Computed properties of MgSnCdS3 (P3m1)

MgSnCdS3 was modelled from MgPbCdS3 (P3m1; itself made from CdS by substitution) by replacing Pb by Sn.

The geometry is from PBEsol (VASP, 450 eV cutoff) under symmetry constraints. Single-point runs followed with the hybrid HSE06 (VASP).

Computing times, on virtual CPUs of a shared Intel Xeon server
Method | k-points | One run
PBEsol (VASP) | 12×12×4 | not given
r2SCAN+D3(BJ) (GPAW) | 12×12×4 | 2.3 min on 8 CPUs
HSE06 (VASP) | 7×7×2 | not given
One run is the wall time to compute the 6-atom cell from scratch, at fixed geometry with those k-points, plus any analysis of its bands, orbitals and charges, which differs between methods.

The formation energy's elemental references include the S8 molecule. For the thermal conductivity, force constants were fitted to randomly displaced supercells, with k-meshes of their own, for the phonons' Boltzmann equation with three-phonon, four-phonon and isotope scattering. The crystal is perfect, ordered and at its 0 K volume, and conduction by electrons is left out. With PBEsol, half of 51 measured crystals came within a fifth and nine in ten within a factor of 1.7, not counting the softest and most anharmonic, for which no value is given. Heat that tunnels between modes is added, by Wigner's formula. A random alloy can conduct several times less than an ordered one.

The crystal is trigonal, P3m1 (No. 156), with a = 3.855 Å, c = 9.510 Å. Its sites are Mg 1c (2/3, 1/3, 0.674); S 1b (1/3, 2/3, 0.825), 1a (0, 0, 0.526), 1c (2/3, 1/3, 0.151); Cd 1a (0, 0, 0.989); Sn 1b (1/3, 2/3, 0.335).

At 0 K, the machine-learned potential PET-MAD-S 1.6 finds no imaginary vibration in a supercell of 24 atoms.

Property | Method and value
Band gap (eV) | PBEsol gives 0.51, HSE06 gives 1.17
Formation energy (eV/atom) | PBEsol gives −0.793
Volume per atom (Å³) | PBEsol gives 20.40
Mean lattice thermal conductivity at 300 K (W/(m K)) | PBEsol gives 1.57

In PBEsol the gap is indirect; the valence edge is mainly S p and Sn s; the conduction edge is mainly Cd s and Sn p. Local-orbital PBEsol in the program CP2K has no result, as it failed a test of convergence.